Relaxed structures: Li4ZnN2

In Li4ZnN2, a fraction x of the Zn atoms was replaced by Cd. Every composition used one cell of 14 atoms with 2 of these sites, and the atoms and the lattice relaxed.

Li4ZnN2 (C2/m), relaxed in PBEsol (VASP):
{"group": "C2/m", "cell": {"a": 6.242, "b": 3.603, "c": 6.67, "beta": 108.17}, "sites": [["Li", "4i", 0.0818, 0.5, 0.7457], ["Li", "4i", 0.2017, 0, 0.6052], ["N", "4i", 0.0963, 0, 0.2886], ["Zn", "2a", 0, 0, 0]]}

Li8ZnCdN4 (P2/m), relaxed in r2SCAN (VASP):
{"group": "P2/m", "cell": {"a": 6.228, "b": 3.596, "c": 6.93, "beta": 107.52}, "sites": [["Cd", "1a", 0, 0, 0], ["Li", "2m", 0.2014, 0, 0.6104], ["Li", "2m", 0.4221, 0, 0.2603], ["Li", "2n", 0.075, 0.5, 0.7279], ["Li", "2n", 0.3013, 0.5, 0.4066], ["N", "2m", 0.1065, 0, 0.3112], ["N", "2n", 0.4057, 0.5, 0.7192], ["Zn", "1e", 0.5, 0.5, 0]]}

Li4CdN2 (C2/m), relaxed in PBEsol (VASP):
{"group": "C2/m", "cell": {"a": 6.232, "b": 3.597, "c": 7.119, "beta": 106.98}, "sites": [["Cd", "2a", 0, 0, 0], ["Li", "4i", 0.0752, 0.5, 0.7253], ["Li", "4i", 0.1999, 0, 0.5994], ["N", "4i", 0.1011, 0, 0.3035]]}
